Crystal record: Sc3Fe2Si3 (Cmcm)

The starting structure is Materials Project mp-4755.

VASP relaxed the atoms and the lattice in PBE, with PBE PAW potentials (Si, Sc_sv, Fe_pv), a 520 eV cutoff, Gaussian smearing of 0.1 eV and 7×7×2 k-points along the computed cell's own vectors. The spins are collinear and spin–orbit coupling is left out, so no moment has an orbital part. An atom's moment is the part within a sphere round it, so the atoms' moments needn't add up to the cell's.

Computing times, on virtual CPUs of a shared Intel Xeon server
Method | k-points | Work | Runs | Total CPU time
PBE (VASP) | 7×7×2 | 1 cell of 16 atoms, relaxed | 4 | 3 h
A total includes any relaxation, mostly from another method's geometry, and further runs for band edges, spin states, other properties or references, whose cells and meshes can differ.

The PBE formation energy is against the pure elements, each relaxed by the same method, and has no fitted corrections. In a test on known compounds, such values lay typically 0.05 eV per atom from measured enthalpies, and over 0.18 in one case of ten. It doesn't show whether the crystal is stable against other compounds.

The crystal is orthorhombic, Cmcm (No. 63), with a = 3.948 Å, b = 9.921 Å, c = 12.894 Å. These and the sites are of the conventional cell, and the computed one has 16 atoms.

Element | Site | Position | Spin moment in PBE (μB)
Si | 4c | 0, 0.3283, 1/4 | 0.00
Si | 8f | 0, 0.6171, 0.0407 | 0.00
Sc | 4c | 0, 0.6388, 1/4 | 0.00
Sc | 8f | 0, 0.0807, 0.6126 | 0.00
Fe | 8f | 0, 0.2142, 0.0820 | 0.00

Property | Method and value
Net spin moment of the 16-atom cell | PBE gives 0.00 μB
Formation energy | PBE gives −0.751 eV/atom
Volume | PBE gives 15.78 Å³ per atom

In PBE the state given has no atom with a moment of 0.1 μB or more, and no gap or one of under 0.1 eV. Its spins started with sizes of 3 μB on Fe. The crystal was first relaxed from a start with parallel spins, and two other patterns of signs were then tried at that geometry. Both ended with much the same moments as the first. An order that wasn't tried may lie lower. The relaxation kept the symmetry of the atoms and their starting spins. Any distortions of under 0.02 Å were then averaged out.